Computed properties of PbH2CdO2Cl2 (P3m1)

This crystal was derived from CaH2CdO2Cl2 (P3m1) by replacing Ca by Mg, then replacing Mg by Pb.

How was it computed?
We optimised the atoms and lattice with plane-wave HSE06 in our DFT code, keeping the symmetry. We then ran G0W0@HSE06 (VASP) on the result. For comparison we relaxed it with r2SCAN (our DFT code).

Computing times, on virtual CPUs of a shared AMD EPYC server
Method | k-points | One run
HSE06 (our DFT code) | 8×8×3 | 71 s on 2 CPUs
r2SCAN (our DFT code) | 8×8×3 | 33 s on 1 CPU
TPSS (VASP) | 8×8×3 | not given
mBEEF (VASP) | 8×8×3 | not given
revM06 (VASP) | 4×4×2 | not given
G0W0@HSE06 (VASP) | 6×6×2 | not given
evGW0@r2SCAN (VASP) | 6×6×2 | not given
G0W0+BSE (VASP) | 8×8×3 | not given
One run is the wall time to compute the 8-atom cell from scratch, at fixed geometry with those k-points, plus any analysis of its bands, orbitals and charges, which differs between methods. Semilocal runs correct the energies, forces and stresses of revM06 (VASP) for a coarse k-mesh, and a single run's time leaves them out. The time of a method with +BSE in its name includes its semilocal bands and screening, but not the run whose gap it borrows.

The G0W0@HSE06 gap is rough, as its basis and k-mesh aren't fully converged. Spin-orbit coupling is left out of the properties listed below, though the crystal holds Pb.

What does the calculation predict?
Property | Method and value
Band gap (eV) | HSE06 gives 3.34, G0W0@HSE06 gives 4.23, r2SCAN gives 2.72
Formation energy (eV/atom) | HSE06 gives −1.130, r2SCAN gives −1.238
Volume per atom (Å³) | HSE06 gives 17.03, r2SCAN gives 16.65
Harmonic-mean electron mass (m_e) | r2SCAN gives 0.351

In HSE06 the gap is indirect. The self-consistent evGW0@r2SCAN in the program VASP gives a band gap of 4.03 eV. Excitons were added by the Bethe-Salpeter equation (G0W0+BSE, in VASP), on r2SCAN bands moved rigidly to the gap of G0W0@HSE06. In tests, such excitons' binding energies lay 10 to 90% above those of published calculations. The ions are held still. In a polar crystal their screening weakens the real binding, at times severalfold if it is well under 1 eV. The equation's k-mesh and limited bands can put its refractive index 5% off, or 10% near the absorption edge. Too narrow a borrowed gap puts the excitons too low by as much, and an index too high. In G0W0+BSE, the lowest direct exciton's binding energy is 0.56 eV, the lowest bright exciton's energy is 4.61 eV and the mean refractive index at 589 nm is 2.03. The binding energy counts from the smallest direct gap, and that exciton is bright. The cohesive energies that follow leave out zero-point motion and spin-orbit coupling. Auxiliary-field quantum Monte Carlo (AFQMC, in our DFT code with VASP) gives a cohesive energy of 3.36 ± 0.12 eV/atom at the HSE06 geometry, while PBEsol gives 3.51, r2SCAN gives 3.33, Hartree-Fock gives 2.07 and the RPA on Hartree-Fock's orbitals gives 3.08.

What is known of its stability?
At 0 K, HSE06 finds no imaginary vibration at the zone centre.

Where are the atoms?
data_PbH2CdO2Cl2
_symmetry_space_group_name_H-M 'P3m1'
_symmetry_Int_Tables_number 156
_cell_length_a 3.901
_cell_length_b 3.901
_cell_length_c 10.342
_cell_angle_alpha 90
_cell_angle_beta 90
_cell_angle_gamma 120
loop_
_atom_site_label
_atom_site_fract_x
_atom_site_fract_y
_atom_site_fract_z
H1 0 0 0.1863
H2 0 0 0.6561
O1 0 0 0.0928
O2 0 0 0.5628
Cl1 0.3333 0.6667 0.3401
Cl2 0.6667 0.3333 0.8088
Pb1 0.3333 0.6667 0.0021
Cd1 0.6667 0.3333 0.5008